Tetragonal HfTiAg from first principles

This crystal was built from HfZrAg (I4mm) by replacing Zr by Ti, then relaxing it anew from a structure of space group P4/mmm.

How was it computed?
We optimised the atoms and lattice with plane-wave r2SCAN in VASP, keeping the symmetry. We then ran the hybrid HSE06 (VASP) and RPA@r2SCAN (VASP) on the result. For comparison we relaxed it with PBEsol (VASP).

Computing times, on virtual CPUs of a shared Intel Xeon server
Method | k-points | One run
r2SCAN (VASP) | 13×13×4 | not given
r2SCAN (GPAW) | 13×13×4 | 2.1 min on 8 CPUs
PBEsol (VASP) | 13×13×4 | not given
LAK (VASP) | 13×13×4 | not given
v2-sregTM (VASP) | 13×13×4 | not given
HSE06 (VASP) | 10×10×4 | not given
RPA@r2SCAN (VASP) | n/a | not given
PBEsol+DMFT (w2dynamics) | 14×14×4 | not given
One run is the wall time to compute the 6-atom cell from scratch, at fixed geometry with those k-points, plus any analysis of its bands, orbitals and charges, which differs between methods. HSE06 (VASP) takes its exact exchange from every second k-point along each axis. The RPA's time for a cell covers about twenty starts of its program, on the primitive cell and several k-meshes, which count as one run. DMFT's k-points and times are for primitive cells, which can have fewer atoms, and one run covers its bands and all the iterations of its loop.

The RPA's numerical error is about 5 meV per atom in a crystal with a clear gap and 15 in one without, or at times three times that, so it doesn't resolve smaller differences. HSE06 tends to make a metal's bands too wide and its moments too large, so a GGA is often nearer to measurement. The density of states is a broadened average over interpolated bands, and can be 20% or more from the value at the Fermi level itself.

What does the calculation predict?
Method | Formation energy (eV/atom) | Volume per atom (Å³) | Density of states at E_F (states/eV per atom)
r2SCAN | −0.063 | 18.73 | 0.43
HSE06 | n/a | n/a | 0.30
PBEsol | −0.088 | 18.21 | 0.51
RPA@r2SCAN | −0.056 | n/a | n/a

It has no band gap in r2SCAN, and the states at the Fermi level are mainly Ti d and Hf d. It has none in HSE06 either. Dynamical mean-field theory (PBEsol+DMFT in w2dynamics; U = 3.7 eV and J = 0.57 eV on Ti d) describes the paramagnet at 600 K. Such results depend on U and J. The paramagnet is a Fermi liquid. It has a mass enhancement of 1.1 and no large unscreened d moment.

What is known of its stability?
At 0 K, the machine-learned potential MACE-MPA-0 finds no imaginary vibration in a supercell of 24 atoms. In r2SCAN another structure, of space group I4mm, lies 4 meV/atom lower. In RPA@r2SCAN (VASP), at the r2SCAN geometry, another structure, of space group I4mm, lies 3 meV/atom lower. Between two structures, the frozen 4f shell of Hf can add up to 5 meV per atom for each 1% by which their volumes differ.

Where are the atoms?
data_HfTiAg
_symmetry_space_group_name_H-M 'P4/mmm'
_symmetry_Int_Tables_number 123
_cell_length_a 3.1
_cell_length_b 3.1
_cell_length_c 11.696
_cell_angle_alpha 90
_cell_angle_beta 90
_cell_angle_gamma 90
loop_
_atom_site_label
_atom_site_fract_x
_atom_site_fract_y
_atom_site_fract_z
Ti1 0.5 0.5 0.1596
Ag1 0 0 0
Ag2 0.5 0.5 0.5
Hf1 0 0 0.3245